Relaxed structures: YScIn2N4

One point defect at a time was put into YScIn2N4: Y vacancy; Sc-on-Y antisite; O interstitial. The perfect cell has 32 atoms. Its lattice was held, and the atoms relaxed.

YScIn2N4 (Cmmm), relaxed in r2SCAN:
{"group": "Cmmm", "cell": {"a": 6.617, "b": 9.39, "c": 3.308}, "sites": [["In", "4e", 0.25, 0.25, 0], ["N", "4g", 0.239, 0, 0], ["N", "4j", 0, 0.2436, 0.5], ["Sc", "2d", 0, 0, 0.5], ["Y", "2c", 0, 0.5, 0.5]]}

YScIn2N4 (Cmmm), relaxed in r2SCAN+D3(BJ)-ATM:
{"group": "Cmmm", "cell": {"a": 6.602, "b": 9.366, "c": 3.3}, "sites": [["In", "4e", 0.25, 0.25, 0], ["N", "4g", 0.239, 0, 0], ["N", "4j", 0, 0.2436, 0.5], ["Sc", "2d", 0, 0, 0.5], ["Y", "2c", 0, 0.5, 0.5]]}

A neutral Y vacancy in YScIn2N4 (Cmmm), 32-atom cell, relaxed in r2SCAN:
{"group": "Immm", "cell": {"a": 6.617, "b": 9.39, "c": 13.233}, "sites": [["In", "16o", 0.2451, 0.2583, 0.122], ["N", "4g", 0, 0.2323, 0], ["N", "4h", 0, 0.2416, 0.5], ["N", "8l", 0, 0.2453, 0.2471], ["N", "8m", 0.2217, 0, 0.3676], ["N", "8m", 0.2418, 0, 0.1238], ["Sc", "2a", 0, 0, 0], ["Sc", "2c", 0, 0, 0.5], ["Sc", "4i", 0, 0, 0.2467], ["Y", "2b", 0, 0.5, 0.5], ["Y", "4j", 0, 0.5, 0.2422]]}

A neutral Y vacancy in YScIn2N4 (Cmmm), 32-atom cell, relaxed in PBEsol:
{"group": "Immm", "cell": {"a": 6.585, "b": 9.357, "c": 13.17}, "sites": [["In", "16o", 0.2455, 0.258, 0.3778], ["N", "4g", 0, 0.2415, 0], ["N", "4h", 0, 0.232, 0.5], ["N", "8l", 0, 0.2452, 0.2526], ["N", "8m", 0.2212, 0, 0.1326], ["N", "8m", 0.2417, 0, 0.3762], ["Sc", "2a", 0, 0, 0], ["Sc", "2c", 0, 0, 0.5], ["Sc", "4i", 0, 0, 0.2533], ["Y", "2d", 0, 0.5, 0], ["Y", "4j", 0, 0.5, 0.258]]}

A neutral Y vacancy in YScIn2N4 (Cmmm), 32-atom cell, relaxed in r2SCAN+D3(BJ)-ATM:
{"group": "Immm", "cell": {"a": 6.602, "b": 9.366, "c": 13.201}, "sites": [["In", "16o", 0.2451, 0.2582, 0.122], ["N", "4g", 0, 0.2325, 0], ["N", "4h", 0, 0.2418, 0.5], ["N", "8l", 0, 0.2451, 0.2473], ["N", "8m", 0.2221, 0, 0.3679], ["N", "8m", 0.2416, 0, 0.1239], ["Sc", "2a", 0, 0, 0], ["Sc", "2c", 0, 0, 0.5], ["Sc", "4i", 0, 0, 0.2469], ["Y", "2b", 0, 0.5, 0.5], ["Y", "4j", 0, 0.5, 0.2421]]}

A neutral Sc-on-Y antisite in YScIn2N4 (Cmmm), 32-atom cell, relaxed in r2SCAN:
{"group": "Immm", "cell": {"a": 6.617, "b": 9.39, "c": 13.233}, "sites": [["In", "16o", 0.249, 0.2519, 0.1242], ["N", "4g", 0, 0.2517, 0], ["N", "4h", 0, 0.2438, 0.5], ["N", "8l", 0, 0.2426, 0.2511], ["N", "8m", 0.237, 0, 0.1251], ["N", "8m", 0.2472, 0, 0.379], ["Sc", "2a", 0, 0, 0], ["Sc", "2c", 0, 0, 0.5], ["Sc", "2d", 0, 0.5, 0], ["Sc", "4i", 0, 0, 0.2486], ["Y", "2b", 0, 0.5, 0.5], ["Y", "4j", 0, 0.5, 0.2478]]}

A neutral Sc-on-Y antisite in YScIn2N4 (Cmmm), 32-atom cell, relaxed in PBEsol:
{"group": "Immm", "cell": {"a": 6.585, "b": 9.357, "c": 13.17}, "sites": [["In", "16o", 0.249, 0.2516, 0.3757], ["N", "4g", 0, 0.2437, 0], ["N", "4h", 0, 0.2516, 0.5], ["N", "8l", 0, 0.2425, 0.2489], ["N", "8m", 0.2368, 0, 0.3749], ["N", "8m", 0.2471, 0, 0.1209], ["Sc", "2a", 0, 0, 0], ["Sc", "2b", 0, 0.5, 0.5], ["Sc", "2c", 0, 0, 0.5], ["Sc", "4i", 0, 0, 0.2511], ["Y", "2d", 0, 0.5, 0], ["Y", "4j", 0, 0.5, 0.2524]]}

A neutral Sc-on-Y antisite in YScIn2N4 (Cmmm), 32-atom cell, relaxed in r2SCAN+D3(BJ)-ATM:
{"group": "Immm", "cell": {"a": 6.602, "b": 9.366, "c": 13.201}, "sites": [["In", "16o", 0.249, 0.2518, 0.1242], ["N", "4g", 0, 0.2517, 0], ["N", "4h", 0, 0.2438, 0.5], ["N", "8l", 0, 0.2426, 0.2511], ["N", "8m", 0.2369, 0, 0.1251], ["N", "8m", 0.2471, 0, 0.379], ["Sc", "2a", 0, 0, 0], ["Sc", "2c", 0, 0, 0.5], ["Sc", "2d", 0, 0.5, 0], ["Sc", "4i", 0, 0, 0.2488], ["Y", "2b", 0, 0.5, 0.5], ["Y", "4j", 0, 0.5, 0.2478]]}

A neutral O interstitial in YScIn2N4 (Cmmm), 32-atom cell, relaxed in r2SCAN:
33
Lattice="-6.6172 0 0 3.3086 -4.6951 6.6165 3.3086 4.6951 6.6165" pbc="T T T"
Y -3.055 0.05 1.493
Sc 0.159 0.025 1.677
O -4.628 -0.561 2.866
N -1.58 0.005 3.271
N 1.298 0.491 3.567
Y -3.357 0.01 4.848
N -3.264 -2.408 4.894
N 0.078 -2.266 4.879
N -3.232 2.425 4.945
Sc -0.106 0.008 5.044
N -0.017 2.328 4.988
In 1.723 -2.321 6.545
In 1.706 2.322 6.547
N -1.655 -4.636 6.572
In -1.624 -2.345 6.563
N -1.622 -0.017 6.577
N 1.59 -0.017 6.599
In -1.615 2.38 6.609
N 3.323 -2.392 8.189
N 0.064 -2.287 8.213
Sc 0.077 0.01 8.222
Y 3.311 -0.009 8.182
N 0.089 2.245 8.191
N 3.357 2.406 8.225
In -1.523 -2.179 9.842
In 1.753 -2.356 9.899
N -1.543 -0.039 9.874
N 1.63 0 9.885
In -1.603 2.099 9.895
In 1.693 2.363 9.864
Y 3.329 -0.019 11.525
Sc 0.091 -0.012 11.596
N 5.154 0.001 13.148

A neutral O interstitial in YScIn2N4 (Cmmm), 32-atom cell, relaxed in PBEsol:
33
Lattice="-6.5853 0 0 3.2927 -4.6785 6.5851 3.2927 4.6785 6.5851" pbc="T T T"
Y -3.033 0.055 1.485
Sc 0.161 0.024 1.663
O -4.613 -0.548 2.844
N -1.573 0.004 3.258
N 1.288 0.484 3.556
Y -3.341 0.01 4.826
N -3.249 -2.397 4.869
N 0.082 -2.254 4.853
N -3.211 2.416 4.921
Sc -0.11 0.006 5.026
N -0.012 2.314 4.963
N -1.646 -4.618 6.536
In -1.614 -2.337 6.529
In 1.715 -2.311 6.513
N -1.619 -0.016 6.549
In 1.699 2.311 6.515
N 1.577 -0.015 6.574
In -1.606 2.375 6.579
Y 3.291 -0.009 8.145
N 3.307 -2.388 8.151
N 0.066 -2.277 8.172
Sc 0.072 0.011 8.187
N 0.081 2.242 8.155
N 3.338 2.401 8.185
In -1.515 -2.173 9.794
N -1.534 -0.042 9.827
N 1.62 0.001 9.84
In -1.598 2.088 9.848
In 1.684 2.356 9.817
In 1.747 -2.35 9.852
Sc 0.094 -0.014 11.537
Y 3.318 -0.023 11.469
N 5.136 -0.003 13.085

A neutral O interstitial in YScIn2N4 (Cmmm), 32-atom cell, relaxed in r2SCAN+D3(BJ)-ATM:
33
Lattice="-6.6017 0 0 3.3009 -4.683 6.6007 3.3009 4.683 6.6007" pbc="T T T"
Y -3.049 0.051 1.489
Sc 0.158 0.024 1.672
O -4.617 -0.563 2.859
N -1.576 0.005 3.264
N 1.296 0.489 3.558
Y -3.35 0.01 4.836
N -3.256 -2.401 4.883
N 0.078 -2.26 4.868
N -3.224 2.419 4.932
Sc -0.106 0.008 5.032
N -0.014 2.321 4.974
In -1.62 -2.338 6.547
In 1.719 -2.315 6.529
In 1.703 2.316 6.531
N -1.651 -4.625 6.557
N -1.618 -0.016 6.563
N 1.586 -0.017 6.583
In -1.611 2.374 6.594
N 3.316 -2.385 8.17
N 0.064 -2.28 8.193
Sc 0.075 0.01 8.202
Y 3.301 -0.008 8.164
N 0.088 2.24 8.171
N 3.347 2.4 8.206
In -1.521 -2.173 9.819
In 1.689 2.357 9.84
In 1.748 -2.35 9.875
N -1.538 -0.038 9.851
N 1.625 0 9.862
In -1.601 2.093 9.872
Y 3.322 -0.019 11.498
Sc 0.092 -0.012 11.566
N 5.143 0.001 13.117
